Relaxed structures: HfPdSi

One point defect at a time was put into HfPdSi: Si-on-Pd antisite; Pd interstitial; Al interstitial. The perfect cell has 24 atoms. Its lattice was held, and the atoms relaxed.

HfPdSi (Pnma), relaxed in r2SCAN+D3(BJ)-ATM:
{"group": "Pnma", "cell": {"a": 6.558, "b": 3.853, "c": 7.546}, "sites": [["Hf", "4c", 0.0273, 0.75, 0.1788], ["Pd", "4c", 0.1426, 0.75, 0.5619], ["Si", "4c", 0.2407, 0.25, 0.3757]]}

A neutral Si-on-Pd antisite in HfPdSi (Pnma), 24-atom cell, relaxed in r2SCAN:
24
Lattice="-6.5778 3.8637 0 6.5778 3.8637 0 0 3.8637 -7.565" pbc="T T T"
Pd 4.234 8.693 -7.11
Si -2.076 8.693 -6.914
Si 1.732 4.83 -6.689
Si 1.775 8.693 -6.622
Hf -0.176 6.81 -6.21
Hf -0.176 10.576 -6.21
Hf 3.149 6.697 -5.175
Hf -3.429 6.826 -5.175
Si -1.578 4.83 -4.742
Si -1.473 8.693 -4.596
Pd 0.935 4.83 -4.309
Pd 1.015 8.693 -4.235
Pd -0.951 2.93 -3.294
Pd -0.951 6.729 -3.294
Si 1.558 2.932 -2.883
Si 1.558 6.727 -2.883
Hf -3.123 4.83 -2.445
Hf 3.433 4.83 -2.43
Hf 0.162 0.966 -1.367
Hf 0.071 4.83 -1.292
Si -1.799 2.904 -0.928
Si -1.799 6.755 -0.928
Pd -4.335 2.879 -0.524
Pd 2.243 2.917 -0.524

A neutral Si-on-Pd antisite in HfPdSi (Pnma), 24-atom cell, relaxed in PBEsol:
24
Lattice="-6.5365 3.8417 0 6.5365 3.8417 0 0 3.8417 -7.5294" pbc="T T T"
Pd 4.204 8.644 -7.074
Si -2.082 8.644 -6.892
Si 1.725 4.802 -6.652
Si 1.76 8.644 -6.588
Hf -0.177 6.766 -6.184
Hf -0.177 10.521 -6.184
Hf 3.123 6.661 -5.143
Hf -3.413 6.784 -5.143
Si -1.566 4.802 -4.723
Si -1.464 8.644 -4.577
Pd 0.931 4.802 -4.284
Pd 1.008 8.644 -4.213
Pd -0.943 2.916 -3.283
Pd -0.943 6.688 -3.283
Si 1.546 2.914 -2.862
Si 1.546 6.69 -2.862
Hf -3.101 4.802 -2.437
Hf 3.416 4.802 -2.422
Hf 0.164 0.96 -1.359
Hf 0.074 4.802 -1.287
Si -1.785 2.882 -0.934
Si -1.785 6.723 -0.934
Pd -4.299 2.862 -0.515
Pd 2.237 2.901 -0.515

A neutral Si-on-Pd antisite in HfPdSi (Pnma), 24-atom cell, relaxed in r2SCAN+D3(BJ)-ATM:
24
Lattice="-6.5583 3.8526 0 6.5583 3.8526 0 0 3.8526 -7.5456" pbc="T T T"
Pd 4.221 8.668 -7.09
Si -2.077 8.668 -6.904
Si 1.729 4.816 -6.67
Si 1.766 8.668 -6.604
Hf -0.177 6.789 -6.195
Hf -0.177 10.548 -6.195
Hf 3.139 6.678 -5.16
Hf -3.42 6.806 -5.16
Si -1.573 4.816 -4.729
Si -1.47 8.668 -4.591
Pd 0.934 4.816 -4.297
Pd 1.012 8.668 -4.225
Pd -0.948 2.92 -3.285
Pd -0.948 6.712 -3.285
Si 1.554 2.922 -2.873
Si 1.554 6.709 -2.873
Hf -3.113 4.816 -2.438
Hf 3.425 4.816 -2.426
Hf 0.162 0.963 -1.362
Hf 0.072 4.816 -1.289
Si -1.792 2.895 -0.927
Si -1.792 6.736 -0.927
Pd -4.318 2.87 -0.521
Pd 2.24 2.909 -0.521

A neutral Pd interstitial in HfPdSi (Pnma), 24-atom cell, relaxed in r2SCAN:
25
Lattice="-6.5778 3.8637 0 6.5778 3.8637 0 0 3.8637 -7.565" pbc="T T T"
Pd 4.245 8.642 -7.088
Pd -2.333 8.744 -7.088
Si 1.656 4.885 -6.641
Si 1.656 8.638 -6.641
Hf -0.149 6.761 -6.167
Hf -0.19 10.625 -6.193
Hf -3.495 6.761 -5.566
Hf 3.139 6.761 -5.139
Si -1.589 4.852 -4.689
Si -1.589 8.671 -4.689
Pd 1 4.773 -4.274
Pd 1 8.75 -4.274
Pd -0.627 6.761 -3.382
Pd -0.973 2.898 -3.313
Pd -3.048 6.761 -3.196
Si 1.572 6.761 -2.905
Si 1.342 2.898 -2.734
Hf -3.11 4.511 -2.28
Hf 3.468 5.148 -2.28
Hf 0.169 0.943 -1.327
Hf 0.169 4.852 -1.327
Si -1.684 6.761 -0.989
Si -1.611 2.898 -0.791
Pd -4.372 2.898 -0.474
Pd 2.381 2.898 -0.464

A neutral Pd interstitial in HfPdSi (Pnma), 24-atom cell, relaxed in PBEsol:
25
Lattice="-6.5365 3.8417 0 6.5365 3.8417 0 0 3.8417 -7.5294" pbc="T T T"
Pd 4.223 8.587 -7.056
Pd -2.314 8.7 -7.056
Si 1.652 4.858 -6.608
Si 1.652 8.588 -6.608
Hf -0.191 10.565 -6.169
Hf -0.144 6.723 -6.139
Hf -3.464 6.723 -5.545
Hf 3.116 6.723 -5.111
Si -1.576 4.829 -4.667
Si -1.576 8.617 -4.667
Pd 0.998 4.744 -4.249
Pd 0.998 8.701 -4.249
Pd -0.633 6.723 -3.369
Pd -0.97 2.881 -3.308
Pd -3.05 6.723 -3.179
Si 1.561 6.723 -2.887
Si 1.314 2.881 -2.711
Hf -3.082 4.479 -2.27
Hf 3.454 5.125 -2.27
Hf 0.167 0.934 -1.315
Hf 0.167 4.828 -1.315
Si -1.679 6.723 -0.997
Si -1.599 2.881 -0.783
Pd -4.348 2.881 -0.47
Pd 2.368 2.881 -0.465

A neutral Pd interstitial in HfPdSi (Pnma), 24-atom cell, relaxed in r2SCAN+D3(BJ)-ATM:
25
Lattice="-6.5583 3.8526 0 6.5583 3.8526 0 0 3.8526 -7.5456" pbc="T T T"
Pd 4.233 8.616 -7.07
Pd -2.325 8.72 -7.07
Si 1.651 4.871 -6.623
Si 1.651 8.613 -6.623
Hf -0.149 6.742 -6.152
Hf -0.19 10.595 -6.178
Hf -3.483 6.742 -5.553
Hf 3.128 6.742 -5.125
Si -1.584 4.838 -4.677
Si -1.584 8.646 -4.677
Pd 0.999 4.759 -4.262
Pd 0.999 8.725 -4.262
Pd -0.627 6.742 -3.373
Pd -0.971 2.889 -3.305
Pd -3.043 6.742 -3.189
Si 1.567 6.742 -2.897
Si 1.335 2.889 -2.724
Hf -3.1 4.498 -2.275
Hf 3.459 5.134 -2.275
Hf 0.168 0.94 -1.322
Hf 0.168 4.839 -1.322
Si -1.679 6.742 -0.988
Si -1.605 2.889 -0.789
Pd -4.359 2.889 -0.473
Pd 2.375 2.889 -0.463

A neutral Al interstitial in HfPdSi (Pnma), 24-atom cell, relaxed in r2SCAN:
25
Lattice="-6.5778 3.8637 0 6.5778 3.8637 0 0 3.8637 -7.565" pbc="T T T"
Pd -2.498 8.693 -7.139
Pd 4.111 8.693 -7.028
Si 1.61 8.693 -6.792
Si 1.451 4.83 -6.504
Hf -0.315 6.889 -6.074
Hf -0.315 10.498 -6.074
Hf 2.972 6.573 -5.218
Hf -3.606 6.95 -5.218
Si -1.872 8.693 -4.823
Si -1.808 4.83 -4.667
Pd 1.949 8.693 -4.477
Pd 0.723 4.83 -4.167
Al -0.035 8.693 -3.594
Pd -1.228 2.984 -3.192
Pd -1.228 6.676 -3.192
Si 1.411 2.913 -2.796
Si 1.411 6.746 -2.796
Hf 3.351 4.83 -2.379
Hf -3.257 4.83 -2.232
Hf -0.026 4.83 -1.304
Hf 0.026 0.966 -1.045
Si -1.856 2.87 -0.817
Si -1.856 6.789 -0.817
Pd -4.401 2.934 -0.434
Pd 2.177 2.861 -0.434

A neutral Al interstitial in HfPdSi (Pnma), 24-atom cell, relaxed in PBEsol:
25
Lattice="-6.5365 3.8417 0 6.5365 3.8417 0 0 3.8417 -7.5294" pbc="T T T"
Pd -2.479 8.644 -7.109
Pd 4.087 8.644 -6.995
Si 1.603 8.644 -6.76
Si 1.444 4.802 -6.47
Hf -0.312 6.848 -6.047
Hf -0.312 10.44 -6.047
Hf 2.95 6.532 -5.187
Hf -3.586 6.914 -5.187
Si -1.861 8.644 -4.806
Si -1.799 4.802 -4.655
Pd 1.932 8.644 -4.456
Pd 0.717 4.802 -4.145
Al -0.043 8.644 -3.564
Pd -1.227 2.972 -3.184
Pd -1.227 6.632 -3.184
Si 1.4 2.898 -2.778
Si 1.4 6.706 -2.778
Hf 3.33 4.802 -2.373
Hf -3.236 4.802 -2.224
Hf -0.021 4.802 -1.297
Hf 0.032 0.96 -1.036
Si -1.842 2.852 -0.818
Si -1.842 6.752 -0.818
Pd 2.17 2.842 -0.427
Pd -4.367 2.921 -0.427

A neutral Al interstitial in HfPdSi (Pnma), 24-atom cell, relaxed in r2SCAN+D3(BJ)-ATM:
25
Lattice="-6.5583 3.8526 0 6.5583 3.8526 0 0 3.8526 -7.5456" pbc="T T T"
Pd -2.489 8.668 -7.121
Pd 4.1 8.668 -7.005
Si 1.605 8.668 -6.777
Si 1.447 4.816 -6.488
Hf -0.313 6.868 -6.058
Hf -0.313 10.468 -6.058
Hf 2.963 6.551 -5.201
Hf -3.595 6.933 -5.201
Si -1.864 8.668 -4.809
Si -1.803 4.816 -4.656
Pd 1.944 8.668 -4.47
Pd 0.72 4.816 -4.156
Al -0.032 8.668 -3.584
Pd -1.227 2.973 -3.186
Pd -1.227 6.658 -3.186
Si 1.404 2.904 -2.788
Si 1.404 6.728 -2.788
Hf 3.339 4.816 -2.373
Hf -3.248 4.816 -2.227
Hf -0.025 4.816 -1.301
Hf 0.026 0.963 -1.043
Si -1.85 2.861 -0.816
Si -1.85 6.771 -0.816
Pd -4.387 2.926 -0.433
Pd 2.171 2.852 -0.433
